Relaxed structures: Zr4Co

Films of Zr4Co were cut with (010) or (110) faces. Each has the bulk's composition, and bare surfaces. The in-plane lattice was held at the bulk's, and all atoms relaxed.

The (010) surface of Zr4Co (Ibam), 12.6 Å film, relaxed in r2SCAN:
20
Lattice="5.3146 0 0 0 5.9697 0 0 0 23.814" pbc="T T F"
Zr 2.657 1.968 6.511
Zr 0 4.002 6.511
Zr 0 0.988 7.715
Zr 2.657 4.982 7.715
Co 1.329 2.985 8.484
Co 3.986 2.985 8.484
Zr 2.657 1.035 9.696
Zr 0 4.935 9.696
Zr 0 2.084 11.003
Zr 2.657 3.886 11.003
Zr 2.657 0.901 12.811
Zr 0 5.068 12.811
Zr 0 1.95 14.118
Zr 2.657 4.019 14.118
Co 1.329 0 15.33
Co 3.986 0 15.33
Zr 2.657 1.997 16.099
Zr 0 3.973 16.099
Zr 0 1.017 17.303
Zr 2.657 4.953 17.303

The (010) surface of Zr4Co (Ibam), 12.6 Å film, relaxed in PBEsol:
20
Lattice="5.2153 0 0 0 6.0155 0 0 0 23.814" pbc="T T F"
Zr 2.608 2.01 6.663
Zr 0 4.005 6.663
Zr 0 0.977 7.792
Zr 2.608 5.038 7.792
Co 1.304 3.008 8.624
Co 3.911 3.008 8.624
Zr 2.608 0.989 9.768
Zr 0 5.026 9.768
Zr 0 2.124 10.997
Zr 2.608 3.891 10.997
Zr 2.608 0.883 12.817
Zr 0 5.132 12.817
Zr 0 2.019 14.046
Zr 2.608 3.997 14.046
Co 1.304 0 15.19
Co 3.911 0 15.19
Zr 2.608 2.031 16.022
Zr 0 3.985 16.022
Zr 0 0.997 17.151
Zr 2.608 5.018 17.151

The (110) surface of Zr4Co (Ibam), 10.9 Å film, relaxed in r2SCAN:
20
Lattice="7.632 0.0115 0 -1.8579 4.9793 0 0 0 22.9289" pbc="T T F"
Zr 2.493 0.93 6.576
Zr 3.287 4.063 7.249
Zr -0.182 2.768 7.339
Co 1.988 2.186 8.478
Co 1.076 4.63 8.478
Zr 4.856 1.812 8.763
Zr 0.171 0.064 8.933
Zr 3.294 4.065 10.212
Zr -0.042 2.82 10.523
Zr 2.483 0.926 10.914
Zr 4.966 1.853 12.015
Zr 5.633 4.938 12.406
Zr 2.297 3.693 12.717
Zr -0.354 2.704 13.996
Zr 2.593 0.967 14.166
Co 5.46 0.593 14.451
Co 4.514 3.129 14.451
Zr 7.631 0.011 15.59
Zr 2.304 3.696 15.68
Zr 4.955 1.849 16.353

The (110) surface of Zr4Co (Ibam), 10.9 Å film, relaxed in PBEsol:
20
Lattice="7.459 -0.0001 0 -1.8232 4.8862 0 0 0 22.9289" pbc="T T F"
Zr 2.472 0.923 6.571
Zr 3.244 3.994 7.244
Zr -0.202 2.708 7.319
Co 1.936 2.138 8.492
Co 1.04 4.539 8.492
Zr 4.75 1.772 8.781
Zr 0.18 0.067 8.943
Zr 3.203 3.979 10.209
Zr -0.033 2.771 10.528
Zr 2.418 0.902 10.94
Zr 4.858 1.813 11.989
Zr 5.486 4.83 12.401
Zr 2.249 3.622 12.72
Zr -0.363 2.648 13.986
Zr 2.526 0.942 14.148
Co 5.34 0.577 14.437
Co 4.412 3.062 14.437
Zr 0.019 0.007 15.609
Zr 2.208 3.607 15.685
Zr 4.803 1.792 16.358
